Computed properties of CuScPBr (R3m)

CuScPBr was modelled from CuInPBr (R3m; itself made from HgTe by substitution) by replacing In by Sc.

How was it computed?
rev-vdW-DF2: plane-wave DFT (VASP), gave the structure

Computing times, on virtual CPUs of a shared server
Method | k-points | One run
rev-vdW-DF2 (VASP) | 10×10×10 | 2.8 min on 1 CPU
One run is the wall time to compute the 4-atom cell from scratch, at fixed geometry with those k-points, plus any analysis of its bands, orbitals and charges, which differs between methods.

A machine-learned potential finds that this structure, once disturbed, distorts and gains at least 414 meV per atom. The density of states is a broadened average over interpolated bands, and can be 20% or more from the value at the Fermi level itself. The formation energy's elemental references include the Br2 molecule and orthorhombic P. The Fermi velocity is from interpolated bands, which at times puts it 10 to 20% too low.

Where are the atoms?
Trigonal, R3m (No. 160, hexagonal axes), with a = 3.816 Å, c = 21.739 Å
P 3a (0, 0, 0.6429)
Cu 3a (0, 0, 0.9533)
Br 3a (0, 0, 0.1233)
Sc 3a (0, 0, 0.5305)

What does the calculation predict?
Property | rev-vdW-DF2
Formation energy (eV/atom) | −0.696
Volume per atom (Å³) | 22.85
Density of states at E_F (states/eV per atom) | 0.84
Mean Fermi velocity (10⁵ m/s) | 2.2

It has no band gap in rev-vdW-DF2.